Relaxed structures: InSbSSe2

Shear strain was applied to InSbSSe2 between [11-20] and [1-100]. The strain is the decrease of the right angle between them, in hundredths of a radian. Indices refer to the conventional cell of the ordered crystal (P3m1). Only the atoms relaxed in the strained cells.

InSbSSe2 (P3m1), relaxed in HSE06+D3(BJ) (our DFT code):
{"group": "P3m1", "cell": {"a": 3.897, "c": 9.139}, "sites": [["In", "1b", "1/3", "2/3", 0.8103], ["S", "1a", 0, 0, 0.9903], ["Sb", "1c", "2/3", "1/3", 0.1842], ["Se", "1b", "1/3", "2/3", 0.3532], ["Se", "1c", "2/3", "1/3", 0.662]]}

InSbSSe2 (P3m1), relaxed in LDA (CP2K):
{"group": "P3m1", "cell": {"a": 3.915, "c": 9.154}, "sites": [["In", "1b", "1/3", "2/3", 0.8108], ["S", "1a", 0, 0, 0.9892], ["Sb", "1c", "2/3", "1/3", 0.1837], ["Se", "1b", "1/3", "2/3", 0.3547], ["Se", "1c", "2/3", "1/3", 0.6617]]}

InSbSSe2 (P3m1), +1.5% shear strain between [11-20] and [1-100], relaxed in r2SCAN+D3(BJ) (our DFT code):
5
Lattice="1.9976 3.4303 0 3.9439 0.0296 0 0 0 -9.4019" pbc="T T T"
S 0.036 0.007 -9.309
In 3.938 2.302 -7.639
Se 1.972 1.15 -6.287
Se 3.965 2.311 -3.261
Sb 1.971 1.151 -1.709

InSbSSe2 (P3m1), +1.5% shear strain between [11-20] and [1-100], relaxed in rVV10 (our DFT code):
5
Lattice="2.0405 3.5041 0 4.0287 0.0302 0 0 0 -9.4235" pbc="T T T"
S 0.046 0.01 -9.333
In 4.014 2.348 -7.624
Se 2.007 1.172 -6.238
Se 4.057 2.362 -3.33
Sb 2.016 1.176 -1.746

InSbSSe2 (P3m1), +3% shear strain between [11-20] and [1-100], relaxed in r2SCAN+D3(BJ) (our DFT code):
5
Lattice="2.0232 3.4451 0 3.9439 0.0592 0 0 0 -9.4019" pbc="T T T"
S 0.078 0.027 -9.312
In 3.929 2.317 -7.634
Se 1.97 1.155 -6.285
Se 3.99 2.351 -3.264
Sb 1.967 1.158 -1.711

InSbSSe2 (P3m1), +3% shear strain between [11-20] and [1-100], relaxed in rVV10 (our DFT code):
5
Lattice="2.0667 3.5192 0 4.0287 0.0604 0 0 0 -9.4235" pbc="T T T"
S 0.097 0.038 -9.338
In 3.993 2.356 -7.618
Se 1.997 1.171 -6.236
Se 4.088 2.409 -3.333
Sb 2.015 1.185 -1.747

InSbSSe2 (P3m1), +3% shear strain between [11-20] and [1-100], relaxed in HSE06+D3(BJ) (our DFT code):
5
Lattice="1.9991 3.4041 0 3.897 0.0585 0 0 0 -9.1402" pbc="T T T"
S 0.058 0.015 -9.053
In 3.902 2.299 -7.403
Se 1.965 1.148 -6.051
Se 3.925 2.316 -3.229
Sb 1.942 1.146 -1.685

InSbSSe2 (P3m1), +3% shear strain between [11-20] and [1-100], relaxed in LDA (CP2K):
5
Lattice="2.0083 3.4197 0 3.9149 0.0587 0 0 0 -9.1543" pbc="T T T"
S 0.041 0.009 -9.057
In 3.925 2.311 -7.42
Se 1.977 1.153 -6.056
Se 3.94 2.325 -3.248
Sb 1.964 1.159 -1.682

InSbSSe2 (P3m1), +4.5% shear strain between [11-20] and [1-100], relaxed in r2SCAN+D3(BJ) (our DFT code):
5
Lattice="2.0488 3.4599 0 3.9439 0.0887 0 0 0 -9.4019" pbc="T T T"
S 0.121 0.054 -9.317
In 3.917 2.327 -7.625
Se 1.969 1.155 -6.28
Se 4.016 2.397 -3.27
Sb 1.963 1.164 -1.714

InSbSSe2 (P3m1), +4.5% shear strain between [11-20] and [1-100], relaxed in rVV10 (our DFT code):
5
Lattice="2.0929 3.5343 0 4.0287 0.0906 0 0 0 -9.4235" pbc="T T T"
S 0.14 0.065 -9.344
In 3.979 2.364 -7.609
Se 1.993 1.171 -6.231
Se 4.115 2.455 -3.337
Sb 2.017 1.195 -1.749

InSbSSe2 (P3m1), +4.5% shear strain between [11-20] and [1-100], relaxed in HSE06+D3(BJ) (our DFT code):
5
Lattice="2.0244 3.4187 0 3.897 0.0877 0 0 0 -9.1402" pbc="T T T"
S 0.096 0.039 -9.057
In 3.898 2.311 -7.397
Se 1.97 1.149 -6.048
Se 3.945 2.36 -3.232
Sb 1.935 1.153 -1.687

InSbSSe2 (P3m1), +4.5% shear strain between [11-20] and [1-100], relaxed in LDA (CP2K):
5
Lattice="2.0337 3.4344 0 3.9149 0.0881 0 0 0 -9.1543" pbc="T T T"
S 0.066 0.021 -9.06
In 3.926 2.329 -7.416
Se 1.983 1.159 -6.055
Se 3.954 2.363 -3.249
Sb 1.967 1.173 -1.683
